Relaxed structures: InGaPSb

In InGaPSb, one In atom in 9 was replaced by Cd or Pb. All runs used one cell of 36 atoms, in which the atoms and the lattice relaxed.

Cd substituting for In in InGaPSb (P3m1), 1 in 9, relaxed in PBEsol (VASP):
{"group": "R3m", "cell": {"a": 12.482, "c": 21.369}, "sites": [["Cd", "3a", 0, 0, 0.1858], ["Ga", "9b", 0.11, 0.555, 0.6589], ["Ga", "9b", 0.1106, 0.2213, 0.328], ["Ga", "9b", 0.1106, 0.5553, 0.3257], ["In", "3a", 0, 0, 0.5097], ["In", "3a", 0, 0, 0.8426], ["In", "18c", 0.0023, 0.3298, 0.1762], ["P", "3a", 0, 0, 0.3008], ["P", "3a", 0, 0, 0.6289], ["P", "3a", 0, 0, 0.9612], ["P", "18c", 0.0005, 0.3324, 0.2953], ["Sb", "9b", 0.1054, 0.2107, 0.1158], ["Sb", "9b", 0.1089, 0.5544, 0.1186], ["Sb", "9b", 0.11, 0.555, 0.4502]]}

Cd substituting for In in InGaPSb (P3m1), 1 in 9, relaxed in LDA (CP2K):
{"group": "R3m", "cell": {"a": 12.403, "c": 21.197}, "sites": [["Cd", "3a", 0, 0, 0.1843], ["Ga", "9b", 0.11, 0.555, 0.6591], ["Ga", "9b", 0.1105, 0.221, 0.328], ["Ga", "9b", 0.1106, 0.5553, 0.326], ["In", "3a", 0, 0, 0.5096], ["In", "3a", 0, 0, 0.8424], ["In", "18c", 0.0021, 0.3302, 0.1761], ["P", "3a", 0, 0, 0.2998], ["P", "3a", 0, 0, 0.629], ["P", "3a", 0, 0, 0.9613], ["P", "18c", 0.0005, 0.3325, 0.2954], ["Sb", "9b", 0.1062, 0.2124, 0.116], ["Sb", "9b", 0.1093, 0.5546, 0.1186], ["Sb", "9b", 0.1099, 0.555, 0.4505]]}

Pb substituting for In in InGaPSb (P3m1), 1 in 9, relaxed in PBEsol (VASP):
{"group": "R3m", "cell": {"a": 12.677, "c": 21.16}, "sites": [["Ga", "9b", 0.1095, 0.5548, 0.9918], ["Ga", "9b", 0.111, 0.2219, 0.9914], ["Ga", "9b", 0.1111, 0.2221, 0.659], ["In", "3a", 0, 0, 0.5104], ["In", "3a", 0, 0, 0.8434], ["In", "18c", 0.0043, 0.3359, 0.5105], ["P", "3a", 0, 0, 0.2976], ["P", "3a", 0, 0, 0.6303], ["P", "3a", 0, 0, 0.9639], ["P", "18c", 0.0006, 0.3334, 0.6303], ["Pb", "3a", 0, 0, 0.172], ["Sb", "9b", 0.0997, 0.5499, 0.7842], ["Sb", "9b", 0.1104, 0.2207, 0.4511], ["Sb", "9b", 0.1108, 0.2216, 0.7848]]}

Pb substituting for In in InGaPSb (P3m1), 1 in 9, relaxed in LDA (CP2K):
{"group": "R3m", "cell": {"a": 12.575, "c": 20.982}, "sites": [["Ga", "9b", 0.1094, 0.5547, 0.9917], ["Ga", "9b", 0.1108, 0.2216, 0.992], ["Ga", "9b", 0.111, 0.222, 0.6593], ["In", "3a", 0, 0, 0.5101], ["In", "3a", 0, 0, 0.8432], ["In", "18c", 0.0043, 0.3358, 0.5102], ["P", "3a", 0, 0, 0.296], ["P", "3a", 0, 0, 0.6302], ["P", "3a", 0, 0, 0.9639], ["P", "18c", 0.0009, 0.3335, 0.6303], ["Pb", "3a", 0, 0, 0.1714], ["Sb", "9b", 0.1022, 0.5511, 0.785], ["Sb", "9b", 0.1103, 0.2206, 0.4509], ["Sb", "9b", 0.1107, 0.2215, 0.7849]]}
